Relaxed structures: In3AlAs2Sb2

One point defect at a time was put into In3AlAs2Sb2: In vacancy (site 1 of 3); Sb vacancy (next to 1 Al and 3 In). The perfect cell has 32 atoms. Its lattice was held, and the atoms relaxed.

In3AlAs2Sb2 (P1), relaxed in r2SCAN+D4:
32
Lattice="-5.9141 -2.1891 -7.4824 -7.248 6.5673 0.0155 1.3338 8.7564 -7.4979" pbc="T T T"
In -4.683 6.566 -14.867
In -8.408 10.946 -12.947
As -5.8 6.567 -12.451
Al -5.163 4.378 -11.322
Al -5.163 8.756 -11.322
As -2.754 8.757 -10.853
As -10.002 6.568 -10.837
As -10.002 10.946 -10.837
In -9.326 4.379 -9.508
In -2.078 6.568 -9.524
In -9.326 8.757 -9.508
Sb -6.561 4.377 -9.031
Sb -6.561 8.755 -9.031
Sb -6.561 13.133 -9.031
In -6.017 2.188 -7.369
In -6.017 6.566 -7.369
In -6.017 10.944 -7.369
Sb -3.24 2.19 -6.989
Sb -10.488 4.379 -6.974
Sb -3.24 6.568 -6.989
Sb -3.24 10.947 -6.989
In -2.494 4.379 -5.465
In -2.494 8.757 -5.465
In -9.742 6.568 -5.449
As -7.134 2.189 -4.954
As -7.134 6.567 -4.954
As -7.134 10.946 -4.954
Al -6.497 4.378 -3.824
Al -6.497 8.756 -3.824
As -4.088 4.379 -3.355
In -3.412 2.19 -2.026
Sb -0.647 2.188 -1.548

A neutral In vacancy (site 1 of 3) in In3AlAs2Sb2 (P1), 32-atom cell, spin-polarized, relaxed in r2SCAN:
31
Lattice="-5.932 -2.1982 -7.5025 -7.2736 6.5945 0.0186 1.3416 8.7926 -7.5211" pbc="T T T"
In -4.667 6.592 -14.959
In -8.427 11.007 -12.982
As -5.829 6.559 -12.572
Al -5.153 4.417 -11.365
Al -5.185 8.742 -11.373
As -10.049 6.608 -10.901
As -2.747 8.768 -10.888
As -9.993 10.974 -10.844
In -9.268 4.46 -9.546
In -9.26 8.743 -9.542
In -2.164 6.585 -9.444
Sb -6.471 4.861 -8.998
Sb -6.47 8.319 -8.987
Sb -6.625 13.072 -9.01
In -6 2.427 -7.371
In -6.03 10.773 -7.365
Sb -3.727 6.571 -7.082
Sb -3.214 2.205 -7.011
Sb -10.49 4.43 -7.007
Sb -3.242 10.957 -7.005
In -2.554 8.651 -5.566
In -2.558 4.499 -5.54
In -9.661 6.597 -5.417
As -7.055 6.604 -5.023
As -7.144 2.221 -4.935
As -7.202 10.996 -4.948
Al -6.537 4.47 -3.801
Al -6.559 8.757 -3.826
As -4.084 4.432 -3.34
In -3.43 2.201 -2.049
Sb -0.65 2.321 -1.521

A neutral In vacancy (site 1 of 3) in In3AlAs2Sb2 (P1), 32-atom cell, spin-polarized, relaxed in PBEsol:
31
Lattice="-5.9091 -2.189 -7.4783 -7.2457 6.5657 0.019 1.3373 8.7546 -7.497" pbc="T T T"
In -4.654 6.56 -14.902
In -8.387 10.957 -12.926
As -5.815 6.522 -12.521
Al -5.136 4.381 -11.31
Al -5.172 8.71 -11.323
As -9.989 6.582 -10.864
As -2.722 8.726 -10.855
As -9.942 10.92 -10.791
In -9.209 4.445 -9.502
In -9.18 8.705 -9.497
In -2.185 6.557 -9.376
Sb -6.617 13.034 -8.991
Sb -6.425 4.831 -8.936
Sb -6.392 8.283 -8.906
In -5.987 2.408 -7.369
In -6.005 10.75 -7.359
Sb -3.903 6.539 -7.099
Sb -3.204 2.209 -6.991
Sb -10.45 4.417 -6.979
Sb -3.223 10.891 -6.972
In -2.55 8.542 -5.566
In -2.564 4.524 -5.53
In -9.596 6.579 -5.395
As -6.978 6.581 -5.081
As -7.183 10.955 -4.951
As -7.105 2.212 -4.926
Al -6.513 4.461 -3.799
Al -6.527 8.723 -3.834
As -4.062 4.423 -3.322
In -3.415 2.189 -2.039
Sb -0.639 2.296 -1.525

A neutral In vacancy (site 1 of 3) in In3AlAs2Sb2 (P1), 32-atom cell, spin-polarized, relaxed in r2SCAN+D4:
31
Lattice="-5.9141 -2.1891 -7.4824 -7.248 6.5673 0.0155 1.3338 8.7564 -7.4979" pbc="T T T"
In -4.658 6.564 -14.917
In -8.4 10.961 -12.944
As -5.815 6.529 -12.535
Al -5.139 4.398 -11.329
Al -5.172 8.704 -11.339
As -10.018 6.582 -10.874
As -2.739 8.73 -10.859
As -9.96 10.928 -10.812
In -9.235 4.444 -9.52
In -9.223 8.707 -9.516
In -2.165 6.559 -9.408
Sb -6.447 4.852 -8.965
Sb -6.443 8.274 -8.952
Sb -6.608 13.016 -8.987
In -5.984 2.421 -7.352
In -6.012 10.727 -7.344
Sb -3.751 6.544 -7.067
Sb -3.205 2.199 -6.993
Sb -10.456 4.412 -6.99
Sb -3.232 10.909 -6.985
In -2.548 8.605 -5.553
In -2.554 4.49 -5.526
In -9.622 6.571 -5.406
As -7.02 6.578 -5.031
As -7.118 2.211 -4.92
As -7.181 10.953 -4.935
Al -6.516 4.455 -3.795
Al -6.54 8.72 -3.822
As -4.072 4.416 -3.331
In -3.419 2.192 -2.046
Sb -0.647 2.313 -1.518

A neutral Sb vacancy (next to 1 Al and 3 In) in In3AlAs2Sb2 (P1), 32-atom cell, spin-polarized, relaxed in r2SCAN:
31
Lattice="-5.932 -2.1982 -7.5025 -7.2736 6.5945 0.0186 1.3416 8.7926 -7.5211" pbc="T T T"
In -8.517 10.961 -13.018
As -5.817 6.576 -12.511
Al -4.951 8.795 -11.826
Al -5.164 4.394 -11.295
As -10.027 6.62 -10.874
As -2.751 8.791 -10.83
As -10.014 10.95 -10.841
In -9.315 4.443 -9.548
In -2.075 6.537 -9.525
In -9.078 8.767 -9.531
Sb -6.553 4.731 -8.973
Sb -6.585 12.85 -8.962
In -5.99 2.356 -7.458
In 1.254 8.627 -7.46
In -6.166 10.329 -7.36
In -6.122 7.227 -7.348
Sb -3.185 2.21 -7.05
Sb -10.511 4.411 -7.001
Sb -3.334 6.612 -7.021
Sb -3.375 10.958 -7.038
In -2.546 4.409 -5.469
In -2.51 8.801 -5.521
In -9.774 6.616 -5.445
As -7.19 2.205 -5.021
As -7.172 6.608 -4.894
As -7.204 10.993 -4.913
Al -6.543 4.375 -3.768
Al -6.555 8.817 -3.746
As -4.113 4.419 -3.336
In -3.43 2.24 -1.994
Sb -0.655 2.194 -1.466

A neutral Sb vacancy (next to 1 Al and 3 In) in In3AlAs2Sb2 (P1), 32-atom cell, spin-polarized, relaxed in PBEsol:
31
Lattice="-5.9091 -2.189 -7.4783 -7.2457 6.5657 0.019 1.3373 8.7546 -7.497" pbc="T T T"
In -8.479 10.908 -12.984
As -5.794 6.521 -12.469
Al -4.946 8.747 -11.778
Al -5.121 4.357 -11.252
As -9.959 6.607 -10.836
As -2.738 8.745 -10.781
As -9.931 10.875 -10.786
In -9.266 4.426 -9.519
In -2.07 6.505 -9.479
In -9.022 8.709 -9.45
Sb -6.512 4.712 -8.942
Sb -6.557 12.811 -8.936
In -5.974 2.343 -7.434
In -6.163 7.234 -7.373
In 1.26 8.599 -7.426
In -6.157 10.315 -7.354
Sb -3.178 2.19 -7.012
Sb -10.459 4.396 -6.98
Sb -3.382 6.577 -7.013
Sb -3.365 10.9 -7.021
In -2.554 4.398 -5.452
In -2.497 8.74 -5.519
In -9.736 6.58 -5.402
As -7.164 2.198 -5.008
As -7.135 6.593 -4.892
As -7.186 10.952 -4.908
Al -6.522 4.363 -3.77
Al -6.52 8.791 -3.746
As -4.096 4.406 -3.317
In -3.413 2.229 -1.989
Sb -0.645 2.183 -1.468

A neutral Sb vacancy (next to 1 Al and 3 In) in In3AlAs2Sb2 (P1), 32-atom cell, spin-polarized, relaxed in r2SCAN+D4:
31
Lattice="-5.9141 -2.1891 -7.4824 -7.248 6.5673 0.0155 1.3338 8.7564 -7.4979" pbc="T T T"
In -8.494 10.916 -12.982
As -5.803 6.545 -12.471
Al -4.949 8.758 -11.781
Al -5.148 4.371 -11.263
As -9.992 6.6 -10.842
As -2.751 8.756 -10.793
As -9.979 10.898 -10.807
In -9.287 4.425 -9.526
In -2.073 6.51 -9.497
In -9.012 8.73 -9.504
Sb -6.534 4.712 -8.95
Sb -6.566 12.795 -8.939
In -5.968 2.347 -7.437
In 1.245 8.59 -7.433
In -6.157 10.282 -7.354
In -6.113 7.2 -7.34
Sb -3.17 2.201 -7.039
Sb -10.476 4.395 -6.984
Sb -3.335 6.584 -7.003
Sb -3.374 10.912 -7.019
In -2.54 4.39 -5.455
In -2.504 8.763 -5.505
In -9.744 6.592 -5.427
As -7.168 2.197 -5.008
As -7.147 6.584 -4.883
As -7.179 10.948 -4.906
Al -6.524 4.359 -3.762
Al -6.531 8.784 -3.738
As -4.101 4.401 -3.329
In -3.419 2.232 -1.986
Sb -0.652 2.185 -1.461
